CuFeI4 (Cm)

The starting structure is that of CrI2 (Cmc2_1), with Cr replaced by equal parts of Cu and Fe in one ordered arrangement.

Structure relaxed by rev-vdW-DF2 in the program VASP. Also run on that structure: r2SCAN+rVV10 (VASP) and LDA (GPAW).

Computing times, on virtual CPUs of a shared server
Method | k-points | One run
rev-vdW-DF2 (VASP) | 10×10×3 | not given
LDA (GPAW) | 10×10×3 | 42 min on 4 CPUs
r2SCAN+rVV10 (VASP) | 10×10×3 | not given
One run is the wall time to compute the 6-atom cell from scratch, at fixed geometry with those k-points, plus any analysis of its bands, orbitals and charges, which differs between methods.

The density of states is a broadened average over interpolated bands, and can be 20% or more from the value at the Fermi level itself. rev-vdW-DF2 often misses the gap of magnetic compounds like this one. The formation energy's elemental references include the I2 molecule. The spins were started parallel, and another order may lie lower.

The crystal is monoclinic (Cm). Its primitive cell in extended XYZ format, in Å:
6
Lattice="-2.1839 -3.3862 -0.0002 -4.0294 0.0012 -0.0002 0.76 0.414 -13.1941" pbc="T T T"
Fe -4.729 -2.576 -8.281
Cu -0.912 -0.497 -1.652
I -4.783 -2.606 -3.259
I -0.577 -0.314 -9.897
I -2.671 -1.455 -6.664
I -3.253 -1.772 -0.04

Local-orbital LDA in the program SIESTA relaxes the crystal into a higher symmetry, or very nearly so.

Method | Formation energy (eV/atom) | Spin moment per atom (μB) | Volume per atom (Å³) | Density of states at E_F (states/eV per atom)
rev-vdW-DF2 | −0.366 | 0.60 | 30.01 | 1.08
r2SCAN+rVV10 | n/a | 0.81 | n/a | 0.70
LDA | n/a | 0.64 | n/a | 1.20

It has no band gap in rev-vdW-DF2, and the states at the Fermi level are mainly Fe d and I p.